Relaxed structures: BeZn4SeTe4

In BeZn4SeTe4, one Zn atom in 12 (site 4 of 4) was replaced by Al, Ga or Sb. All runs used one cell of 30 atoms, in which the atoms and the lattice relaxed.

BeZn4SeTe4 (Cm), relaxed in PBEsol (VASP):
{"group": "Cm", "cell": {"a": 7.224, "b": 4.172, "c": 17.196, "beta": 98.06}, "sites": [["Be", "2a", 0.1999, 0.5, 0.1003], ["Se", "2a", 0.3494, 0.5, 0.5493], ["Te", "2a", 0.0474, 0, 0.1429], ["Te", "2a", 0.1526, 0.5, 0.9578], ["Te", "2a", 0.2497, 0, 0.7486], ["Te", "2a", 0.4513, 0, 0.3529], ["Zn", "2a", 0.002, 0.5, 0.5071], ["Zn", "2a", 0.0993, 0, 0.2968], ["Zn", "2a", 0.3006, 0, 0.9018], ["Zn", "2a", 0.3977, 0.5, 0.6926]]}

Al substituting for Zn (site 4 of 4) in BeZn4SeTe4 (Cm), 1 in 12, relaxed in PBEsol (VASP):
30
Lattice="0.0178 -7.249 0.0095 -6.3045 3.6399 -0.0189 2.0626 -1.1909 -17.0564" pbc="T T T"
Be -2.119 -3.615 -15.317
Be -4.216 0.034 -15.327
Be -0.018 0.011 -15.312
Te -0.017 -4.817 -14.618
Te -2.124 -1.186 -14.627
Te -4.228 2.441 -14.617
Zn -0.013 -4.82 -11.967
Zn -2.119 -1.188 -11.977
Zn -4.224 2.438 -11.977
Te -4.221 -2.386 -11.043
Te -0.026 -2.401 -11.033
Te -2.13 1.23 -11.037
Zn -4.205 -2.388 -8.403
Zn -0.016 -2.413 -8.394
Zn -2.122 1.225 -8.399
Se -2.12 -3.606 -7.701
Se -4.224 0.03 -7.711
Se -0.02 0.011 -7.727
Zn -2.115 -3.592 -5.281
Zn -4.233 0.019 -5.29
Zn -0.053 0.031 -5.308
Te -0.029 -4.813 -4.31
Te -2.133 -1.178 -4.32
Te -4.257 2.458 -4.315
Zn 0.038 -4.816 -1.721
Zn -2.097 -1.234 -1.731
Al -4.15 2.396 -1.647
Te -4.209 -2.386 -0.717
Te -0.02 -2.411 -0.708
Te -2 1.155 -0.705

Ga substituting for Zn (site 4 of 4) in BeZn4SeTe4 (Cm), 1 in 12, spin-polarized, relaxed in PBEsol (VASP):
30
Lattice="0.0021 -7.2533 0.0001 -6.2846 3.6284 -0.0002 2.0945 -1.2093 -17.1091" pbc="T T T"
Be -2.093 -3.618 -15.355
Be -4.196 -0.003 -15.355
Be 0.007 -0.004 -15.353
Te -0.006 -4.839 -14.643
Te -2.095 -1.2 -14.643
Te -4.182 2.415 -14.646
Zn -0.007 -4.837 -12.001
Zn -2.097 -1.201 -12.001
Zn -4.186 2.417 -12.008
Te -4.192 -2.417 -11.07
Te -0.001 -2.415 -11.07
Te -2.099 1.212 -11.051
Zn -4.184 -2.423 -8.425
Zn 0.008 -2.419 -8.425
Zn -2.099 1.212 -8.411
Se -2.085 -3.622 -7.733
Se -4.188 -0.008 -7.733
Se -0.003 0.002 -7.737
Zn -2.076 -3.612 -5.308
Zn -4.192 -0.021 -5.308
Zn -0.021 0.012 -5.312
Te -4.193 2.421 -4.4
Te -0.002 -4.835 -4.318
Te -2.096 -1.206 -4.318
Zn 0.004 -4.836 -1.717
Zn -2.093 -1.21 -1.717
Ga -4.187 2.417 -1.684
Te -0.064 -2.456 -0.688
Te -4.187 -2.341 -0.688
Te -2.026 1.17 -0.687

Sb substituting for Zn (site 4 of 4) in BeZn4SeTe4 (Cm), 1 in 12, spin-polarized, relaxed in PBEsol (VASP):
30
Lattice="-0.0258 -7.2517 -0.0305 -6.2415 3.6035 0.061 2.2075 -1.2745 -17.3505" pbc="T T T"
Be 0.061 -0.035 -15.63
Be -2.017 -3.651 -15.425
Be -4.114 -0.076 -15.394
Te 0.046 -4.907 -14.766
Te -4.1 2.367 -14.795
Te -1.995 -1.235 -14.736
Zn -4.078 2.355 -12.162
Zn 0.066 -4.909 -12.137
Zn -1.983 -1.25 -12.107
Te -4.063 -2.506 -11.187
Te 0.113 -2.48 -11.218
Te -2.004 1.157 -11.162
Zn -4.044 -2.53 -8.552
Zn 0.143 -2.485 -8.582
Zn -1.969 1.137 -8.527
Se -1.924 -3.693 -7.857
Se 0.116 -0.067 -7.871
Se -4.031 -0.136 -7.827
Zn -1.835 -3.693 -5.421
Zn -3.987 -0.212 -5.391
Zn 0.161 -0.093 -5.435
Te -3.92 2.263 -4.669
Te 0.175 -4.957 -4.363
Te -1.886 -1.321 -4.333
Sb -4.977 2.874 -1.924
Zn -0.11 -5.013 -1.732
Zn -1.981 -1.046 -1.702
Te -2.311 1.334 -0.758
Te -0.274 -2.617 -0.509
Te -4.138 -2.102 -0.478
